Relaxed structures: LaYInGa

In LaYInGa, every La atom was replaced by Sc or Lu. Each began in the structure of LaYInGa, and the atoms and the lattice relaxed within its symmetry.

LaYInGa (P4mm), relaxed in vdW-DF3-opt2 (Quantum ESPRESSO):
{"group": "P4mm", "cell": {"a": 3.703, "c": 7.594}, "sites": [["Ga", "1b", 0.5, 0.5, 0.257], ["In", "1b", 0.5, 0.5, 0.7154], ["La", "1a", 0, 0, 0.9995], ["Y", "1a", 0, 0, 0.471]]}

LaYInGa (P4mm), relaxed in rSCAN (VASP):
{"group": "P4mm", "cell": {"a": 3.738, "c": 7.624}, "sites": [["Ga", "1b", 0.5, 0.5, 0.2593], ["In", "1b", 0.5, 0.5, 0.7144], ["La", "1a", 0, 0, 0.9987], ["Y", "1a", 0, 0, 0.4704]]}

ScYInGa (P4mm), relaxed in PBEsol (our DFT code):
{"group": "P4mm", "cell": {"a": 3.492, "c": 7.138}, "sites": [["Ga", "1b", 0.5, 0.5, 0.2156], ["In", "1b", 0.5, 0.5, 0.7551], ["Sc", "1a", 0, 0, 0.0022], ["Y", "1a", 0, 0, 0.4699]]}

ScYInGa (P4mm), relaxed in vdW-DF3-opt2 (Quantum ESPRESSO):
{"group": "P4mm", "cell": {"a": 3.505, "c": 7.18}, "sites": [["Ga", "1b", 0.5, 0.5, 0.2158], ["In", "1b", 0.5, 0.5, 0.7548], ["Sc", "1a", 0, 0, 0.0027], ["Y", "1a", 0, 0, 0.4695]]}

ScYInGa (P4mm), relaxed in rSCAN (VASP):
{"group": "P4mm", "cell": {"a": 3.527, "c": 7.233}, "sites": [["Ga", "1b", 0.5, 0.5, 0.2148], ["In", "1b", 0.5, 0.5, 0.7556], ["Sc", "1a", 0, 0, 0.0031], ["Y", "1a", 0, 0, 0.4693]]}

LuYInGa (P4mm), relaxed in PBEsol (our DFT code):
{"group": "P4mm", "cell": {"a": 3.419, "c": 7.827}, "sites": [["Ga", "1b", 0.5, 0.5, 0.2294], ["In", "1b", 0.5, 0.5, 0.7418], ["Lu", "1a", 0, 0, 0.0029], ["Y", "1a", 0, 0, 0.4688]]}

LuYInGa (P4mm), relaxed in rSCAN (VASP):
{"group": "P4mm", "cell": {"a": 3.465, "c": 7.884}, "sites": [["Ga", "1b", 0.5, 0.5, 0.2283], ["In", "1b", 0.5, 0.5, 0.7423], ["Lu", "1a", 0, 0, 0.0042], ["Y", "1a", 0, 0, 0.468]]}

ScYInGa (P4mm), held on the lattice of LaYInGa, relaxed in r2SCAN (our DFT code):
{"group": "P4mm", "cell": {"a": 3.741, "c": 7.625}, "sites": [["Ga", "1b", 0.5, 0.5, 0.2148], ["In", "1b", 0.5, 0.5, 0.7561], ["Sc", "1a", 0, 0, 0.0044], ["Y", "1a", 0, 0, 0.4675]]}

ScYInGa (P4mm), held on the lattice of LaYInGa, relaxed in PBEsol (our DFT code):
{"group": "P4mm", "cell": {"a": 3.675, "c": 7.566}, "sites": [["Ga", "1b", 0.5, 0.5, 0.2159], ["In", "1b", 0.5, 0.5, 0.7552], ["Sc", "1a", 0, 0, 0.0045], ["Y", "1a", 0, 0, 0.4673]]}

ScYInGa (P4mm), held on the lattice of LaYInGa, relaxed in rSCAN (VASP):
{"group": "P4mm", "cell": {"a": 3.74, "c": 7.618}, "sites": [["Ga", "1b", 0.5, 0.5, 0.2145], ["In", "1b", 0.5, 0.5, 0.7564], ["Sc", "1a", 0, 0, 0.0043], ["Y", "1a", 0, 0, 0.4675]]}
